Relaxed structures: Ba2LaRuO6

A uniaxial stress strained Ba2LaRuO6 along [0001]. Positive strain is tensile. The atoms and the rest of the lattice relaxed, so that the only stress is the imposed one.

Ba2LaRuO6 (R-3), +1% uniaxial strain along [0001], spin-polarized, relaxed in HSE06 (VASP):
{"group": "R-3", "cell": {"a": 6.04, "c": 14.784}, "sites": [["Ba", "6c", 0, 0, 0.2506], ["La", "3a", 0, 0, 0], ["O", "18f", 0.0326, 0.4734, 0.2427], ["Ru", "3b", 0, 0, 0.5]]}

Ba2LaRuO6 (R-3), +1% uniaxial strain along [0001], spin-polarized, relaxed in PBEsol (Quantum ESPRESSO):
{"group": "R-3", "cell": {"a": 6.035, "c": 14.698}, "sites": [["Ba", "6c", 0, 0, 0.2513], ["La", "3a", 0, 0, 0], ["O", "18f", 0.0321, 0.4711, 0.2433], ["Ru", "3b", 0, 0, 0.5]]}

Ba2LaRuO6 (R-3), +1% uniaxial strain along [0001], spin-polarized, relaxed in r2SCAN (VASP):
{"group": "R-3", "cell": {"a": 6.062, "c": 14.826}, "sites": [["Ba", "6c", 0, 0, 0.2506], ["La", "3a", 0, 0, 0], ["O", "18f", 0.0317, 0.4734, 0.243], ["Ru", "3b", 0, 0, 0.5]]}

Ba2LaRuO6 (R-3), +2% uniaxial strain along [0001], spin-polarized, relaxed in HSE06 (VASP):
{"group": "R-3", "cell": {"a": 6.018, "c": 14.93}, "sites": [["Ba", "6c", 0, 0, 0.2487], ["La", "3a", 0, 0, 0], ["O", "18f", 0.0311, 0.4748, 0.242], ["Ru", "3b", 0, 0, 0.5]]}

Ba2LaRuO6 (R-3), +2% uniaxial strain along [0001], spin-polarized, relaxed in PBEsol (Quantum ESPRESSO):
{"group": "R-3", "cell": {"a": 6.014, "c": 14.844}, "sites": [["Ba", "6c", 0, 0, 0.2496], ["La", "3a", 0, 0, 0], ["O", "18f", 0.0308, 0.4725, 0.2426], ["Ru", "3b", 0, 0, 0.5]]}

Ba2LaRuO6 (R-3), +2% uniaxial strain along [0001], spin-polarized, relaxed in r2SCAN (VASP):
{"group": "R-3", "cell": {"a": 6.042, "c": 14.972}, "sites": [["Ba", "6c", 0, 0, 0.249], ["La", "3a", 0, 0, 0], ["O", "18f", 0.0303, 0.4749, 0.2423], ["Ru", "3b", 0, 0, 0.5]]}

Ba2LaRuO6 (R-3), +3% uniaxial strain along [0001], spin-polarized, relaxed in HSE06 (VASP):
{"group": "R-3", "cell": {"a": 5.997, "c": 15.077}, "sites": [["Ba", "6c", 0, 0, 0.2465], ["La", "3a", 0, 0, 0], ["O", "18f", 0.0295, 0.553, 0.2413], ["Ru", "3b", 0, 0, 0.5]]}

Ba2LaRuO6 (R-3), +3% uniaxial strain along [0001], spin-polarized, relaxed in PBEsol (Quantum ESPRESSO):
{"group": "R-3", "cell": {"a": 5.992, "c": 14.989}, "sites": [["Ba", "6c", 0, 0, 0.2476], ["La", "3a", 0, 0, 0], ["O", "18f", 0.0293, 0.4741, 0.2419], ["Ru", "3b", 0, 0, 0.5]]}

Ba2LaRuO6 (R-3), +3% uniaxial strain along [0001], spin-polarized, relaxed in r2SCAN (VASP):
{"group": "R-3", "cell": {"a": 6.021, "c": 15.119}, "sites": [["Ba", "6c", 0, 0, 0.2471], ["La", "3a", 0, 0, 0], ["O", "18f", 0.0289, 0.4766, 0.2416], ["Ru", "3b", 0, 0, 0.5]]}

Ba2LaRuO6 (R-3), +3% uniaxial strain along [0001], other dimensions held, spin-polarized, relaxed in HSE06 (VASP):
{"group": "R-3", "cell": {"a": 6.06, "c": 15.077}, "sites": [["Ba", "6c", 0, 0, 0.2478], ["La", "3a", 0, 0, 0], ["O", "18f", 0.031, 0.4777, 0.2416], ["Ru", "3b", 0, 0, 0.5]]}

Ba2LaRuO6 (R-3), +3% uniaxial strain along [0001], other dimensions held, spin-polarized, relaxed in PBEsol (Quantum ESPRESSO):
{"group": "R-3", "cell": {"a": 6.056, "c": 14.989}, "sites": [["Ba", "6c", 0, 0, 0.2489], ["La", "3a", 0, 0, 0], ["O", "18f", 0.0307, 0.5558, 0.2423], ["Ru", "3b", 0, 0, 0.5]]}

Ba2LaRuO6 (R-3), +3% uniaxial strain along [0001], other dimensions held, spin-polarized, relaxed in r2SCAN (VASP):
{"group": "R-3", "cell": {"a": 6.083, "c": 15.119}, "sites": [["Ba", "6c", 0, 0, 0.2482], ["La", "3a", 0, 0, 0], ["O", "18f", 0.0302, 0.4775, 0.2419], ["Ru", "3b", 0, 0, 0.5]]}
